Computed properties of WTi3Si2Ge2 (Pmm2)

The starting structure is that of TiSi (Pmm2), with 1/2 of the Si replaced by Ge and 1/4 of the Ti replaced by W in one ordered arrangement.

r2SCAN: meta-GGA DFT (VASP), gave the structure
PBEsol: plane-wave DFT (VASP), relaxed for itself
PET-OMAD-S: machine-learned potential, relaxed for itself
WC: all-electron DFT with the Wu-Cohen GGA (Elk), at the r2SCAN geometry

Computing times, on virtual CPUs of a shared server
Method | k-points | One run
r2SCAN (VASP) | 14×5×8 | not given
r2SCAN (GPAW) | 14×5×8 | 4.4 min on 8 CPUs
PBEsol (VASP) | 14×5×8 | not given
WC (Elk) | 14×5×8 | not given
PET-OMAD-S | n/a | under 1 s on 1 CPU
One run is the wall time to compute the 8-atom cell from scratch, at fixed geometry with those k-points, plus any analysis of its bands, orbitals and charges, which differs between methods.

The density of states is a broadened average over interpolated bands, and can be 20% or more from the value at the Fermi level itself.

The crystal is orthorhombic, Pmm2 (No. 25), with a = 3.042 Å, b = 8.176 Å, c = 4.937 Å. Its sites are Si 2h (1/2, 0.242, 0.124); Ti 1b (0, 1/2, 0.980), 1d (1/2, 1/2, 0.464), 1c (1/2, 0, 0.476); Ge 2g (0, 0.251, 0.628); W 1a (0, 0, 0.981).

Formation energy (eV/atom): r2SCAN gives −0.316, PBEsol gives −0.415, PET-OMAD-S gives −0.419
Volume per atom (Å³): r2SCAN gives 15.35, PBEsol gives 15.04, PET-OMAD-S gives 14.96
Bulk modulus (GPa): PET-OMAD-S gives 148
Density of states at E_F (states/eV per atom): r2SCAN gives 0.45, PBEsol gives 0.50, WC gives 0.52

It has no band gap in r2SCAN, and the states at the Fermi level are mainly Ti d.

At 0 K, PET-OMAD-S finds no imaginary vibration in a supercell of 64 atoms.